Relaxed structures: HfPtAl

One point defect at a time was put into HfPtAl: Al vacancy; Hf vacancy; Pt vacancy (10-fold site). The perfect cell has 36 atoms. Its lattice was held, and the atoms relaxed.

HfPtAl (P-62c), relaxed in r2SCAN:
{"group": "P-62c", "cell": {"a": 7.112, "c": 7.134}, "sites": [["Al", "6g", 0, 0.2593, 0], ["Hf", "6h", 0.0207, 0.608, 0.75], ["Pt", "2b", 0, 0, 0.25], ["Pt", "4f", "1/3", "2/3", 0.0289]]}

HfPtAl (P-62c), relaxed in PBEsol:
{"group": "P-62c", "cell": {"a": 7.097, "c": 7.064}, "sites": [["Al", "6g", 0, 0.7387, 0], ["Hf", "6h", 0.0216, 0.4119, 0.25], ["Pt", "2b", 0, 0, 0.25], ["Pt", "4f", "1/3", "2/3", 0.5297]]}

HfPtAl (P-62c), relaxed in r2SCAN+D3(BJ)-ATM:
{"group": "P-62c", "cell": {"a": 7.092, "c": 7.12}, "sites": [["Al", "6g", 0, 0.7406, 0], ["Hf", "6h", 0.0212, 0.4131, 0.25], ["Pt", "2b", 0, 0, 0.25], ["Pt", "4f", "1/3", "2/3", 0.5293]]}

A neutral Al vacancy in HfPtAl (P-62c), 36-atom cell, relaxed in r2SCAN:
{"group": "C2", "cell": {"a": 12.319, "b": 7.112, "c": 14.268, "beta": 90.0}, "sites": [["Al", "2b", 0, 0.2586, 0.5], ["Al", "4c", 0.0019, 0.2572, 0.2476], ["Al", "4c", 0.1257, 0.8723, 0.7545], ["Al", "4c", 0.127, 0.8706, 0.246], ["Al", "4c", 0.1276, 0.8651, 0.0003], ["Al", "4c", 0.1289, 0.8705, 0.4999], ["Hf", "4c", 0.0102, 0.5874, 0.8798], ["Hf", "4c", 0.0104, 0.5968, 0.3733], ["Hf", "4c", 0.1921, 0.2202, 0.8775], ["Hf", "4c", 0.1967, 0.2168, 0.3745], ["Hf", "4c", 0.2062, 0.1858, 0.6257], ["Hf", "4c", 0.2065, 0.1865, 0.1246], ["Pt", "4c", 0.0003, 0.9989, 0.3737], ["Pt", "4c", 0.0012, 0.0095, 0.1186], ["Pt", "4c", 0.1667, 0.499, 0.7368], ["Pt", "4c", 0.1668, 0.5001, 0.5147], ["Pt", "4c", 0.1688, 0.5016, 0.2339], ["Pt", "4c", 0.1711, 0.5017, 0.0143]]}

A neutral Al vacancy in HfPtAl (P-62c), 36-atom cell, relaxed in PBEsol:
{"group": "C2", "cell": {"a": 12.293, "b": 7.097, "c": 14.127, "beta": 90.0}, "sites": [["Al", "2b", 0, 0.2612, 0.5], ["Al", "4c", 0.002, 0.2586, 0.2479], ["Al", "4c", 0.1262, 0.8719, 0.7551], ["Al", "4c", 0.1277, 0.87, 0.2455], ["Al", "4c", 0.1294, 0.8641, 0.0001], ["Al", "4c", 0.1302, 0.8691, 0.5], ["Hf", "4c", 0.011, 0.598, 0.3731], ["Hf", "4c", 0.0111, 0.5886, 0.88], ["Hf", "4c", 0.1906, 0.221, 0.8781], ["Hf", "4c", 0.1961, 0.2171, 0.3743], ["Hf", "4c", 0.206, 0.1841, 0.6259], ["Hf", "4c", 0.2063, 0.1848, 0.1244], ["Pt", "4c", 0.0003, 0.9988, 0.3741], ["Pt", "4c", 0.0014, 0.0112, 0.1174], ["Pt", "4c", 0.1665, 0.4987, 0.7363], ["Pt", "4c", 0.1668, 0.4999, 0.5153], ["Pt", "4c", 0.1689, 0.5014, 0.2332], ["Pt", "4c", 0.1706, 0.5014, 0.0153]]}

A neutral Hf vacancy in HfPtAl (P-62c), 36-atom cell, relaxed in r2SCAN:
35
Lattice="7.1122 0 0 -3.5561 6.1594 0 0 0 14.2679" pbc="T T T"
Al 5.283 0.093 0.121
Al 0.809 1.635 0.135
Pt 3.511 2.041 0.091
Al 4.558 4.416 0.054
Hf 2.007 3.71 1.783
Pt 3.653 5.969 1.783
Hf -0.674 6.066 1.783
Al 5.283 0.093 3.446
Al 0.809 1.635 3.432
Pt 3.511 2.041 3.476
Al 4.558 4.416 3.513
Pt 0.03 4.158 3.716
Pt -0.003 0.005 5.247
Hf 2.854 0.092 5.307
Hf 5.619 2.433 5.332
Hf 2.193 3.639 5.305
Pt -0.003 4.118 6.992
Al 5.295 0.005 7.108
Al 0.909 1.578 7.104
Al 4.455 4.598 7.089
Pt 3.551 2.06 7.278
Pt 0 0.009 8.917
Hf -1.357 2.53 8.917
Hf 2.057 3.742 8.917
Hf -0.707 6.085 8.917
Pt 3.551 2.06 10.557
Al 5.295 0.005 10.727
Al 0.909 1.578 10.731
Al 4.455 4.598 10.746
Pt -0.003 4.118 10.843
Hf 2.854 0.092 12.528
Hf 5.619 2.433 12.503
Hf 2.193 3.639 12.53
Pt -0.003 0.005 12.588
Pt 0.03 4.158 14.119

A neutral Hf vacancy in HfPtAl (P-62c), 36-atom cell, relaxed in PBEsol:
35
Lattice="7.0974 0 0 -3.5487 6.1466 0 0 0 14.1274" pbc="T T T"
Al 5.262 0.09 0.118
Al 0.812 1.645 0.134
Pt 3.507 2.034 0.12
Al 4.556 4.396 0.059
Hf 2.003 3.719 1.766
Hf -0.679 6.035 1.766
Pt 3.645 5.967 1.766
Al 5.262 0.09 3.414
Al 0.812 1.645 3.398
Pt 3.507 2.034 3.412
Al 4.556 4.396 3.473
Pt 0.032 4.149 3.695
Pt -0.004 0.005 5.2
Hf 2.838 0.106 5.255
Hf 5.597 2.415 5.28
Hf 2.206 3.63 5.252
Pt -0.003 4.108 6.901
Al 5.267 0.005 7.039
Al 0.915 1.59 7.035
Al 4.455 4.574 7.021
Pt 3.544 2.056 7.223
Pt -0.002 0.009 8.83
Hf -1.339 2.527 8.83
Hf 2.043 3.745 8.83
Hf -0.711 6.058 8.83
Pt 3.544 2.056 10.436
Al 5.267 0.005 10.621
Al 0.915 1.59 10.624
Al 4.455 4.574 10.638
Pt -0.003 4.108 10.758
Hf 2.838 0.106 12.405
Hf 5.597 2.415 12.379
Hf 2.206 3.63 12.407
Pt -0.004 0.005 12.459
Pt 0.032 4.149 13.964

A neutral Pt vacancy (10-fold site) in HfPtAl (P-62c), 36-atom cell, relaxed in r2SCAN:
{"group": "P3", "cell": {"a": 7.112, "c": 14.268}, "sites": [["Al", "3d", 0.0009, 0.7469, 0.7512], ["Al", "3d", 0.2488, 0.2458, 0.2469], ["Al", "3d", 0.2661, 0.2628, 0.4987], ["Al", "3d", 0.2684, 0.2677, 0.0007], ["Hf", "3d", 0.0182, 0.4113, 0.6254], ["Hf", "3d", 0.0213, 0.4134, 0.1273], ["Hf", "3d", 0.4057, 0.0016, 0.3709], ["Hf", "3d", 0.4112, 0.0188, 0.8755], ["Pt", "1a", 0, 0, 0.1161], ["Pt", "1a", 0, 0, 0.3783], ["Pt", "1a", 0, 0, 0.622], ["Pt", "1a", 0, 0, 0.8811], ["Pt", "1b", "1/3", "2/3", 0.488], ["Pt", "1b", "1/3", "2/3", 0.7663], ["Pt", "1b", "1/3", "2/3", 0.9924], ["Pt", "1c", "2/3", "1/3", 0.0166], ["Pt", "1c", "2/3", "1/3", 0.2394], ["Pt", "1c", "2/3", "1/3", 0.5072], ["Pt", "1c", "2/3", "1/3", 0.7378]]}

A neutral Pt vacancy (10-fold site) in HfPtAl (P-62c), 36-atom cell, relaxed in PBEsol:
{"group": "P3", "cell": {"a": 7.097, "c": 14.127}, "sites": [["Al", "3d", 0.0013, 0.7441, 0.751], ["Al", "3d", 0.2525, 0.2495, 0.2472], ["Al", "3d", 0.2671, 0.2632, 0.4986], ["Al", "3d", 0.2686, 0.2681, 0.0008], ["Hf", "3d", 0.0183, 0.4101, 0.6251], ["Hf", "3d", 0.0226, 0.4134, 0.1275], ["Hf", "3d", 0.4041, 0.0008, 0.3707], ["Hf", "3d", 0.4105, 0.0197, 0.8757], ["Pt", "1a", 0, 0, 0.1173], ["Pt", "1a", 0, 0, 0.3777], ["Pt", "1a", 0, 0, 0.6223], ["Pt", "1a", 0, 0, 0.8803], ["Pt", "1b", "1/3", "2/3", 0.4887], ["Pt", "1b", "1/3", "2/3", 0.7663], ["Pt", "1b", "1/3", "2/3", 0.9916], ["Pt", "1c", "2/3", "1/3", 0.0171], ["Pt", "1c", "2/3", "1/3", 0.2396], ["Pt", "1c", "2/3", "1/3", 0.5069], ["Pt", "1c", "2/3", "1/3", 0.7374]]}

A neutral Pt vacancy (10-fold site) in HfPtAl (P-62c), 36-atom cell, relaxed in r2SCAN+D3(BJ)-ATM:
{"group": "P3", "cell": {"a": 7.092, "c": 14.24}, "sites": [["Al", "3d", 0.0009, 0.7469, 0.7513], ["Al", "3d", 0.249, 0.246, 0.2468], ["Al", "3d", 0.2661, 0.2626, 0.4987], ["Al", "3d", 0.2687, 0.2679, 0.0008], ["Hf", "3d", 0.0184, 0.4116, 0.6254], ["Hf", "3d", 0.022, 0.414, 0.1275], ["Hf", "3d", 0.406, 0.0017, 0.3707], ["Hf", "3d", 0.4117, 0.0193, 0.8756], ["Pt", "1a", 0, 0, 0.116], ["Pt", "1a", 0, 0, 0.3781], ["Pt", "1a", 0, 0, 0.6221], ["Pt", "1a", 0, 0, 0.8813], ["Pt", "1b", "1/3", "2/3", 0.488], ["Pt", "1b", "1/3", "2/3", 0.7663], ["Pt", "1b", "1/3", "2/3", 0.9921], ["Pt", "1c", "2/3", "1/3", 0.0169], ["Pt", "1c", "2/3", "1/3", 0.2391], ["Pt", "1c", "2/3", "1/3", 0.5075], ["Pt", "1c", "2/3", "1/3", 0.7376]]}
